Relaxed structures: BaCa3S4

In BaCa3S4, every S atom was replaced by O, Se or Te. Each began in the structure of BaCa3S4, and the atoms and the lattice relaxed within its symmetry.

BaCa3S4 (Cmmm), relaxed in MS-PBEl (VASP):
{"group": "Cmmm", "cell": {"a": 8.435, "b": 11.915, "c": 4.206}, "sites": [["Ba", "2a", 0, 0, 0], ["Ca", "2b", 0, 0.5, 0], ["Ca", "4f", 0.25, 0.25, 0.5], ["S", "4h", 0.2324, 0.5, 0.5], ["S", "4i", 0, 0.2584, 0]]}

BaCa3S4 (Cmmm), relaxed in BLYP (SIESTA):
{"group": "Cmmm", "cell": {"a": 8.504, "b": 12.011, "c": 4.243}, "sites": [["Ba", "2a", 0, 0, 0], ["Ca", "2b", 0, 0.5, 0], ["Ca", "4f", 0.25, 0.25, 0.5], ["S", "4h", 0.231, 0.5, 0.5], ["S", "4i", 0, 0.2592, 0]]}

BaCa3O4 (Cmmm), relaxed in MS-PBEl (VASP):
{"group": "Cmmm", "cell": {"a": 7.181, "b": 10.13, "c": 3.564}, "sites": [["Ba", "2a", 0, 0, 0], ["Ca", "2b", 0, 0.5, 0], ["Ca", "4f", 0.25, 0.25, 0.5], ["O", "4h", 0.2299, 0.5, 0.5], ["O", "4i", 0, 0.2588, 0]]}

BaCa3Se4 (Cmmm), relaxed in PBEsol (VASP):
{"group": "Cmmm", "cell": {"a": 8.585, "b": 12.122, "c": 4.281}, "sites": [["Ba", "2a", 0, 0, 0], ["Ca", "2b", 0, 0.5, 0], ["Ca", "4f", 0.25, 0.25, 0.5], ["Se", "4h", 0.2318, 0.5, 0.5], ["Se", "4i", 0, 0.2588, 0]]}

BaCa3Se4 (Cmmm), relaxed in MS-PBEl (VASP):
{"group": "Cmmm", "cell": {"a": 8.777, "b": 12.391, "c": 4.373}, "sites": [["Ba", "2a", 0, 0, 0], ["Ca", "2b", 0, 0.5, 0], ["Ca", "4f", 0.25, 0.25, 0.5], ["Se", "4h", 0.233, 0.5, 0.5], ["Se", "4i", 0, 0.2582, 0]]}

BaCa3Te4 (Cmmm), relaxed in PBEsol (VASP):
{"group": "Cmmm", "cell": {"a": 9.163, "b": 12.943, "c": 4.575}, "sites": [["Ba", "2a", 0, 0, 0], ["Ca", "2b", 0, 0.5, 0], ["Ca", "4f", 0.25, 0.25, 0.5], ["Te", "4h", 0.2326, 0.5, 0.5], ["Te", "4i", 0, 0.2586, 0]]}

BaCa3Te4 (Cmmm), relaxed in MS-PBEl (VASP):
{"group": "Cmmm", "cell": {"a": 9.394, "b": 13.256, "c": 4.681}, "sites": [["Ba", "2a", 0, 0, 0], ["Ca", "2b", 0, 0.5, 0], ["Ca", "4f", 0.25, 0.25, 0.5], ["Te", "4h", 0.2338, 0.5, 0.5], ["Te", "4i", 0, 0.258, 0]]}

BaCa3Te4 (Cmmm), relaxed in BLYP (SIESTA):
{"group": "Cmmm", "cell": {"a": 9.437, "b": 13.332, "c": 4.717}, "sites": [["Ba", "2a", 0, 0, 0], ["Ca", "2b", 0, 0.5, 0], ["Ca", "4f", 0.25, 0.25, 0.5], ["Te", "4h", 0.2322, 0.5, 0.5], ["Te", "4i", 0, 0.2589, 0]]}

BaCa3Se4 (Cmmm), held on the lattice of BaCa3S4, relaxed in HSE06 (VASP):
{"group": "Cmmm", "cell": {"a": 8.354, "b": 11.791, "c": 4.16}, "sites": [["Ba", "2a", 0, 0, 0], ["Ca", "2b", 0, 0.5, 0], ["Ca", "4f", 0.25, 0.25, 0.5], ["Se", "4h", 0.2309, 0.5, 0.5], ["Se", "4i", 0, 0.2592, 0]]}

BaCa3Se4 (Cmmm), held on the lattice of BaCa3S4, relaxed in PBEsol (VASP):
{"group": "Cmmm", "cell": {"a": 8.264, "b": 11.661, "c": 4.114}, "sites": [["Ba", "2a", 0, 0, 0], ["Ca", "2b", 0, 0.5, 0], ["Ca", "4f", 0.25, 0.25, 0.5], ["Se", "4h", 0.2303, 0.5, 0.5], ["Se", "4i", 0, 0.2594, 0]]}

BaCa3Se4 (Cmmm), held on the lattice of BaCa3S4, relaxed in MS-PBEl (VASP):
{"group": "Cmmm", "cell": {"a": 8.435, "b": 11.915, "c": 4.206}, "sites": [["Ba", "2a", 0, 0, 0], ["Ca", "2b", 0, 0.5, 0], ["Ca", "4f", 0.25, 0.25, 0.5], ["Se", "4h", 0.2319, 0.5, 0.5], ["Se", "4i", 0, 0.2588, 0]]}
